Relaxed structures: Y2Pd4ZnSi3

One point defect at a time was put into Y2Pd4ZnSi3: Si vacancy (5-fold site); Pd vacancy (site 1 of 3); Y interstitial. The perfect cell has 30 atoms. Its lattice was held, and the atoms relaxed.

A neutral Si vacancy (5-fold site) in Y2Pd4ZnSi3 (P-4m2), 30-atom cell, relaxed in r2SCAN:
29
Lattice="4.1575 4.1575 0 -8.3151 4.1575 0 0 0 10.0105" pbc="T T T"
Si -6.227 4.161 1.289
Si -2.088 4.154 1.289
Si 2.079 4.158 1.266
Y 0 2.079 2.358
Y -4.165 6.242 2.408
Y 0.007 6.23 2.408
Pd -2.115 4.018 3.689
Pd 2.079 4.158 3.698
Pd -6.2 4.297 3.689
Si -0.021 4.147 4.891
Si -8.294 4.169 4.891
Si -4.158 4.158 4.959
Zn -2.079 6.236 4.961
Zn -1.387 2.06 5.337
Zn 1.387 2.098 5.337
Pd -3.955 2.049 6.138
Pd -4.36 6.267 6.138
Y -6.23 4.098 7.428
Y -2.085 4.217 7.428
Y 2.079 4.158 7.519
Pd 0 2.079 7.767
Si -4.131 2.09 8.567
Si -4.184 6.225 8.567
Pd -2.038 2.071 9.904
Pd 2.038 2.087 9.904
Pd -4.158 4.158 9.917
Pd -0.006 4.162 9.905
Pd -2.079 6.236 9.932
Pd -4.151 8.311 9.905

A neutral Si vacancy (5-fold site) in Y2Pd4ZnSi3 (P-4m2), 30-atom cell, relaxed in PBEsol:
29
Lattice="4.1271 4.1271 0 -8.2541 4.1271 0 0 0 9.9589" pbc="T T T"
Si -6.185 4.134 1.283
Si -2.069 4.12 1.283
Si 2.064 4.127 1.263
Y 0 2.064 2.353
Y -4.133 6.202 2.397
Y 0.006 6.179 2.397
Pd -2.098 3.974 3.669
Pd 2.064 4.127 3.683
Pd -6.156 4.28 3.669
Si -8.232 4.139 4.88
Si -4.127 4.127 4.935
Si -0.023 4.115 4.88
Zn -2.064 6.191 4.929
Zn -1.393 2.041 5.317
Zn 1.393 2.086 5.317
Pd -3.924 2.036 6.112
Pd -4.331 6.218 6.112
Y -6.187 4.063 7.388
Y -2.067 4.191 7.388
Y 2.064 4.127 7.479
Pd 0 2.064 7.719
Si -4.102 2.077 8.524
Si -4.152 6.177 8.524
Pd 0.006 0.01 9.839
Pd -2.006 2.055 9.836
Pd 2.006 2.072 9.836
Pd -0.006 4.117 9.839
Pd -4.127 4.127 9.873
Pd -2.064 6.191 9.882

A neutral Pd vacancy (site 1 of 3) in Y2Pd4ZnSi3 (P-4m2), 30-atom cell, relaxed in r2SCAN:
{"group": "C222", "cell": {"a": 5.88, "b": 17.639, "c": 10.01}, "sites": [["Pd", "2b", 0, 0.5, 0], ["Pd", "4g", 0, 0.1719, 0], ["Pd", "4g", 0, 0.332, 0], ["Pd", "4k", 0.25, 0.25, 0.3832], ["Pd", "8l", 0.2476, 0.421, 0.6478], ["Si", "2d", 0, 0, 0.5], ["Si", "4h", 0, 0.3417, 0.5], ["Si", "4k", 0.25, 0.25, 0.1436], ["Si", "8l", 0.2421, 0.084, 0.8816], ["Y", "4k", 0.25, 0.25, 0.7393], ["Y", "8l", 0.249, 0.0831, 0.2415], ["Zn", "2c", 0, 0.5, 0.5], ["Zn", "4h", 0, 0.1559, 0.5]]}

A neutral Pd vacancy (site 1 of 3) in Y2Pd4ZnSi3 (P-4m2), 30-atom cell, relaxed in PBEsol:
{"group": "C222", "cell": {"a": 5.837, "b": 17.51, "c": 9.959}, "sites": [["Pd", "2b", 0, 0.5, 0], ["Pd", "4g", 0, 0.1737, 0], ["Pd", "4g", 0, 0.3338, 0], ["Pd", "4k", 0.25, 0.25, 0.3822], ["Pd", "8l", 0.2473, 0.4208, 0.6487], ["Si", "2d", 0, 0, 0.5], ["Si", "4h", 0, 0.3416, 0.5], ["Si", "4k", 0.25, 0.25, 0.1435], ["Si", "8l", 0.2336, 0.082, 0.8837], ["Y", "4k", 0.25, 0.25, 0.7392], ["Y", "8l", 0.2495, 0.4167, 0.2433], ["Zn", "2c", 0, 0.5, 0.5], ["Zn", "4h", 0, 0.1561, 0.5]]}

A neutral Y interstitial in Y2Pd4ZnSi3 (P-4m2), 30-atom cell, relaxed in r2SCAN:
31
Lattice="4.1575 4.1575 0 -8.3151 4.1575 0 0 0 10.0105" pbc="T T T"
Pd -2.025 2.02 0.169
Pd 0.05 4.139 0.163
Pd -4.207 4.168 0.163
Pd -2.133 6.288 0.168
Pd -4.158 8.312 0.227
Y -6.235 6.233 0.313
Si -2.079 4.154 1.254
Si -6.29 3.96 1.767
Si 2.132 4.348 1.768
Y 0 6.233 2.547
Y 0.003 2.107 2.845
Y -4.161 6.202 2.845
Pd -2.079 4.154 3.511
Pd -6.197 4.027 4.07
Pd 2.039 4.282 4.072
Zn -2.243 2.336 5.08
Si -4.021 4.071 5.08
Si -0.137 4.237 5.08
Zn -1.914 5.973 5.079
Zn -6.237 6.233 5.139
Si -4.157 8.312 5.158
Pd -0.147 2.139 6.264
Pd -4.011 6.169 6.263
Pd 0 6.232 6.592
Y -6.166 3.711 7.486
Y 2.01 4.597 7.487
Pd -6.236 6.233 7.694
Y -2.079 4.154 7.773
Si -0.155 2.125 8.664
Si -4.002 6.183 8.662
Si 0 6.232 8.99

A neutral Y interstitial in Y2Pd4ZnSi3 (P-4m2), 30-atom cell, relaxed in PBEsol:
31
Lattice="4.1271 4.1271 0 -8.2541 4.1271 0 0 0 9.9589" pbc="T T T"
Pd -2.014 2.01 0.16
Pd -4.19 4.136 0.167
Pd 0.063 4.111 0.166
Pd -2.113 6.237 0.161
Pd -4.127 8.25 0.214
Y -6.191 6.187 0.335
Si -2.063 4.123 1.247
Si -6.253 3.91 1.747
Si 2.126 4.337 1.747
Y 0 6.187 2.547
Y 0.008 2.094 2.835
Y -4.135 6.152 2.835
Pd -2.063 4.124 3.493
Pd -6.15 4.014 4.032
Pd 2.023 4.233 4.032
Zn -2.212 2.302 5.045
Zn -1.915 5.945 5.045
Si -3.991 4.042 5.051
Si -0.136 4.205 5.051
Zn -6.19 6.187 5.126
Si -4.127 8.25 5.133
Pd -0.137 2.131 6.251
Pd -3.989 6.116 6.251
Pd 0 6.188 6.545
Y -6.127 3.682 7.439
Y 1.999 4.566 7.438
Y -2.063 4.124 7.721
Pd -6.19 6.188 7.685
Si -0.154 2.109 8.632
Si -3.973 6.137 8.633
Si 0 6.187 8.925
